Relaxed structures: NaCrO2

In NaCrO2, every O atom was replaced by S or Se. Each began in the structure of NaCrO2, and the atoms and the lattice relaxed within its symmetry.

NaCrS2 (C2/m), spin-polarized, relaxed in PBE (VASP):
{"group": "C2/m", "cell": {"a": 6.118, "b": 3.581, "c": 6.874, "beta": 107.69}, "sites": [["Cr", "2a", 0, 0, 0], ["Na", "2d", 0, 0.5, 0.5], ["S", "4i", 0.2325, 0.5, 0.1992]]}

NaCrSe2 (C2/m), spin-polarized, not the ground state, relaxed in PBE (VASP):
{"group": "C2/m", "cell": {"a": 6.457, "b": 3.771, "c": 7.237, "beta": 107.69}, "sites": [["Cr", "2a", 0, 0, 0], ["Na", "2d", 0, 0.5, 0.5], ["Se", "4i", 0.233, 0.5, 0.2005]]}
